Cd2MnReO6 (Fm-3m)

Cd2MnReO6 was derived from Pb2MnReO6 (Fm-3m) by replacing Pb by Cd.

We optimised the atoms and lattice with plane-wave PBEsol in VASP, keeping the symmetry. For comparison we relaxed it with the machine-learned potential CHGNet 0.3.0.

Computing times, on virtual CPUs of a shared AMD EPYC server
Method | k-points | One run
PBEsol (VASP) | 7×7×7 | 96 s on 2 CPUs
r2SCAN-L (VASP) | 7×7×7 | 15 min on 2 CPUs
r2SCAN (VASP) | 7×7×7 | 14 min on 8 CPUs
CHGNet 0.3.0 | n/a | under 1 s on 1 CPU
One run is the wall time to compute the 10-atom cell from scratch, at fixed geometry with those k-points, plus any analysis of its bands, orbitals and charges, which differs between methods.

A machine-learned potential finds that this structure, once disturbed, distorts and gains at least 181 meV per atom. PBEsol often misses the gap of magnetic compounds like this one. Bulk Cd2MnReO6 was computed with parallel spins. At its relaxed geometry under PBEsol, one antiparallel start ends about 55 meV per magnetic atom higher, and no other order was tried.

The crystal is cubic (Fm-3m). Its primitive cell in JSON:
{"lattice_angstrom": [[0.0, 3.8373, 3.8373], [3.8373, 0.0, 3.8373], [3.8373, 3.8373, 0.0]], "species": ["O", "O", "O", "O", "O", "O", "Mn", "Re", "Cd", "Cd"], "fractional": [[0.7507, 0.2493, 0.2493], [0.2493, 0.7507, 0.7507], [0.2493, 0.7507, 0.2493], [0.7507, 0.2493, 0.7507], [0.2493, 0.2493, 0.7507], [0.7507, 0.7507, 0.2493], [0.0, 0.0, 0.0], [0.5, 0.5, 0.5], [0.25, 0.25, 0.25], [0.75, 0.75, 0.75]]}

Volume per atom (Å³): CHGNet 0.3.0 gives 12.87

The hybrid HSE06 in the program VASP has no result, as it failed a test of convergence.

At 0 K, CHGNet 0.3.0 finds it unstable, with imaginary vibration at the zone centre (down to 221i cm⁻¹).